Computed properties of Au2Ag2SnBi (I4mm)

The starting structure is that of CuAuSn (I4/mmm), with Cu replaced by Ag and half of the Sn replaced by Bi in one ordered arrangement.

The geometry is from r2SCAN (our DFT code, 500 eV cutoff) under symmetry constraints. Values from PBEsol (our DFT code) and the machine-learned potential SevenNet-0 follow a separate relaxation.

Computing times, on virtual CPUs of a shared AMD EPYC server
Method | k-points | One run
r2SCAN (our DFT code) | 10×10×10 | 2.1 min on 1 CPU
r2SCAN (VASP) | 10×10×10 | not given
PBEsol (our DFT code) | 10×10×10 | 80 s on 1 CPU
r2SCAN+SOC (our DFT code) | 10×10×10 | 2.3 min on 2 CPUs
HSE06 (our DFT code) | 10×10×10 | 66 s on 16 CPUs
SevenNet-0 | n/a | under 1 s on 1 CPU
One run is the wall time to compute the 6-atom cell from scratch, at fixed geometry with those k-points, plus any analysis of its bands, orbitals and charges, which differs between methods.

The density of states is a broadened average over interpolated bands, and can be 20% or more from the value at the Fermi level itself.

Property | r2SCAN | PBEsol | SevenNet-0
Formation energy (eV/atom) | −0.022 | −0.074 | −0.076
Volume per atom (Å³) | 21.26 | 20.63 | 22.22
Bulk modulus (GPa) | n/a | 98 | 70
Density of states at E_F (states/eV per atom) | 0.32 | 0.33 | n/a
Shear modulus (GPa) | n/a | 26 | 8
Debye temperature from elasticity (K) | n/a | 177 | 100
Highest phonon at Γ (cm⁻¹) | n/a | 145 | 110

It has no band gap in r2SCAN. It has none in HSE06 either.

At 0 K, PBEsol finds no imaginary vibration at the zone centre.

Tetragonal, I4mm (No. 107), with a = 4.182 Å, c = 14.591 Å
Ag 4b (0, 1/2, 0.4985)
Sn 2a (0, 0, 0.3312)
Au 2a (0, 0, 0.1373), 2a (0, 0, 0.8656)
Bi 2a (0, 0, 0.6689)